Relaxed structures: TiPt8

A uniaxial stress strained TiPt8 along [110]. Positive strain is tensile. The atoms and the rest of the lattice relaxed, so that the only stress is the imposed one.

TiPt8 (I4/mmm), -1% uniaxial strain along [110], relaxed in r2SCAN (VASP):
{"group": "Fmmm", "cell": {"a": 3.933, "b": 11.704, "c": 11.861}, "sites": [["Pt", "8h", 0, 0.162, 0.5], ["Pt", "8i", 0, 0, 0.3378], ["Pt", "16m", 0, 0.1645, 0.1644], ["Ti", "4a", 0, 0, 0]]}

TiPt8 (I4/mmm), -1% uniaxial strain along [110], relaxed in PBEsol (VASP):
{"group": "Fmmm", "cell": {"a": 3.909, "b": 11.615, "c": 11.772}, "sites": [["Pt", "8h", 0, 0.1622, 0.5], ["Pt", "8i", 0, 0, 0.3376], ["Pt", "16m", 0, 0.1646, 0.1645], ["Ti", "4a", 0, 0, 0]]}

TiPt8 (I4/mmm), -2% uniaxial strain along [110], relaxed in r2SCAN (VASP):
{"group": "Fmmm", "cell": {"a": 3.951, "b": 11.586, "c": 11.903}, "sites": [["Pt", "8h", 0, 0.162, 0.5], ["Pt", "8i", 0, 0, 0.3375], ["Pt", "16m", 0, 0.1644, 0.1643], ["Ti", "4a", 0, 0, 0]]}

TiPt8 (I4/mmm), -2% uniaxial strain along [110], relaxed in PBEsol (VASP):
{"group": "Fmmm", "cell": {"a": 3.926, "b": 11.498, "c": 11.816}, "sites": [["Pt", "8h", 0, 0.1623, 0.5], ["Pt", "8i", 0, 0, 0.3374], ["Pt", "16m", 0, 0.1645, 0.1644], ["Ti", "4a", 0, 0, 0]]}

TiPt8 (I4/mmm), -3% uniaxial strain along [110], relaxed in r2SCAN (VASP):
{"group": "Fmmm", "cell": {"a": 3.969, "b": 11.467, "c": 11.95}, "sites": [["Pt", "8h", 0, 0.162, 0.5], ["Pt", "8i", 0, 0, 0.3372], ["Pt", "16m", 0, 0.1644, 0.1641], ["Ti", "4a", 0, 0, 0]]}

TiPt8 (I4/mmm), -3% uniaxial strain along [110], relaxed in PBEsol (VASP):
{"group": "Fmmm", "cell": {"a": 3.943, "b": 11.381, "c": 11.864}, "sites": [["Pt", "8h", 0, 0.1623, 0.5], ["Pt", "8i", 0, 0, 0.3371], ["Pt", "16m", 0, 0.1645, 0.1643], ["Ti", "4a", 0, 0, 0]]}

TiPt8 (I4/mmm), -3% uniaxial strain along [110], other dimensions held, relaxed in r2SCAN (VASP):
{"group": "Fmmm", "cell": {"a": 3.915, "b": 11.467, "c": 11.822}, "sites": [["Pt", "8h", 0, 0.1621, 0.5], ["Pt", "8i", 0, 0, 0.3374], ["Pt", "16m", 0, 0.1646, 0.1644], ["Ti", "4a", 0, 0, 0]]}

TiPt8 (I4/mmm), -3% uniaxial strain along [110], other dimensions held, relaxed in PBEsol (VASP):
{"group": "Fmmm", "cell": {"a": 3.892, "b": 11.381, "c": 11.733}, "sites": [["Pt", "8h", 0, 0.1624, 0.5], ["Pt", "8i", 0, 0, 0.3372], ["Pt", "16m", 0, 0.1646, 0.1645], ["Ti", "4a", 0, 0, 0]]}
